Computed properties of WVSiGe3 (C2)

This crystal was modelled from WTiSiGe3 (C2; itself made from TiGe2 by substitution) by replacing Ti by Hf, then replacing Hf by V.

Method
VASP relaxed the cell in r2SCAN, with PBE PAW potentials (Si, V_sv, Ge_d, W_sv), a 500 eV cutoff, Gaussian smearing of 0.1 eV. That geometry also served for RPA@r2SCAN (VASP). A copy was also relaxed with PBEsol (GPAW) and the machine-learned potential PET-OMat-S.

Computing times, on virtual CPUs of a shared Intel Xeon server
Method | k-points | One run
r2SCAN (VASP) | 9×9×8 | not given
r2SCAN (GPAW) | 9×9×8 | 4.8 min on 8 CPUs
PBEsol (GPAW) | 9×9×8 | 4.9 min on 2 CPUs
MS0 (VASP) | 9×9×8 | not given
RPA@r2SCAN (VASP) | n/a | not given
PET-OMat-S | n/a | under 1 s on 1 CPU
One run is the wall time to compute the 6-atom cell from scratch, at fixed geometry with those k-points, plus any analysis of its bands, orbitals and charges, which differs between methods. The RPA's time for a cell covers about twenty starts of its program, on the primitive cell and several k-meshes, which count as one run.

The RPA's numerical error is about 5 meV per atom in a crystal with a clear gap and 15 in one without, or at times three times that, so it doesn't resolve smaller differences. The density of states is a broadened average over interpolated bands, and can be 20% or more from the value at the Fermi level itself.

Structure
The crystal is monoclinic (C2). Its primitive cell in POSCAR format:
WVSiGe3
1.0
2.3571 -4.3235 0.0024
2.3571 4.3235 0.0024
-2.353 0 4.2773
Si V Ge W
1 1 3 1
Direct
0.8484 0.1516 0
0.4988 0.5012 0
0.0861 0.9139 0.5
0.1549 0.8451 0
0.4085 0.5915 0.5
0.7534 0.2466 0.5

Properties
Property | Method and value
Formation energy (eV/atom) | r2SCAN gives 0.008, PBEsol gives −0.144, RPA@r2SCAN gives −0.035, PET-OMat-S gives −0.071
Volume per atom (Å³) | r2SCAN gives 14.54, PBEsol gives 14.35, PET-OMat-S gives 14.75
Bulk modulus (GPa) | PET-OMat-S gives 156
Density of states at E_F (states/eV per atom) | r2SCAN gives 0.50, PBEsol gives 0.58

It has no band gap in r2SCAN, and the states at the Fermi level are mainly V d and W d.

Stability
At 0 K, PET-OMat-S finds no imaginary vibration in a supercell of 48 atoms.